Relaxed structures: Na2NiGeO4

In Na2NiGeO4, every Ni atom was replaced by Co, Zn, Pd or Pt. Each began in the structure of Na2NiGeO4, and the atoms and the lattice relaxed within its symmetry.

Na2PtGeO4 (P-3m1), held on the lattice of Na2NiGeO4, relaxed in PBEsol (VASP):
{"group": "P-3m1", "cell": {"a": 3.037, "c": 12.672}, "sites": [["Ge", "1a", 0, 0, 0], ["Na", "2d", "1/3", "2/3", 0.2492], ["O", "2d", "1/3", "2/3", 0.0769], ["O", "2d", "1/3", "2/3", 0.4168], ["Pt", "1b", 0, 0, 0.5]]}
